Relaxed structures: SnSe

Superlattices of SnSe and MgSe were built with (001) interfaces. Each has n planes of Sn and then n of Mg, and n was varied. Each stands free: its atoms and lattice relaxed, so the two kinds of layer share one in-plane lattice. The two pure crystals are given unstrained, in the same structure.

MgSnSe2 (P4/mmm), 1 + 1 superlattice, relaxed in PBEsol (VASP):
{"group": "P4/mmm", "cell": {"a": 4.064, "c": 5.732}, "sites": [["Mg", "1a", 0, 0, 0], ["Se", "1b", 0, 0, 0.5], ["Se", "1c", 0.5, 0.5, 0], ["Sn", "1d", 0.5, 0.5, 0.5]]}

MgSnSe2 (P4/nmm), 2 + 2 superlattice, relaxed in PBEsol (VASP):
{"group": "P4/nmm", "origin": 2, "cell": {"a": 4.089, "c": 11.392}, "sites": [["Mg", "2c", 0.25, 0.25, 0.3799], ["Se", "2c", 0.25, 0.25, 0.1435], ["Se", "2c", 0.25, 0.25, 0.6143], ["Sn", "2c", 0.25, 0.25, 0.8654]]}

MgSnSe2 (P4/mmm), 3 + 3 superlattice, relaxed in PBEsol (VASP):
{"group": "P4/mmm", "cell": {"a": 4.084, "c": 17.03}, "sites": [["Mg", "1d", 0.5, 0.5, 0.5], ["Mg", "2g", 0, 0, 0.3435], ["Se", "1b", 0, 0, 0.5], ["Se", "1c", 0.5, 0.5, 0], ["Se", "2g", 0, 0, 0.1823], ["Se", "2h", 0.5, 0.5, 0.3449], ["Sn", "1a", 0, 0, 0], ["Sn", "2h", 0.5, 0.5, 0.1757]]}

MgSnSe2 (P4/nmm), 4 + 4 superlattice, relaxed in PBEsol (VASP):
{"group": "P4/nmm", "origin": 2, "cell": {"a": 4.085, "c": 22.672}, "sites": [["Mg", "2c", 0.25, 0.25, 0.3237], ["Mg", "2c", 0.25, 0.25, 0.5574], ["Se", "2c", 0.25, 0.25, 0.2039], ["Se", "2c", 0.25, 0.25, 0.441], ["Se", "2c", 0.25, 0.25, 0.6744], ["Se", "2c", 0.25, 0.25, 0.9343], ["Sn", "2c", 0.25, 0.25, 0.0644], ["Sn", "2c", 0.25, 0.25, 0.8011]]}

MgSe (Fm-3m), relaxed in PBEsol (VASP):
{"group": "Fm-3m", "cell": {"a": 5.448}, "sites": [["Mg", "4a", 0, 0, 0], ["Se", "4b", 0, 0, 0.5]]}
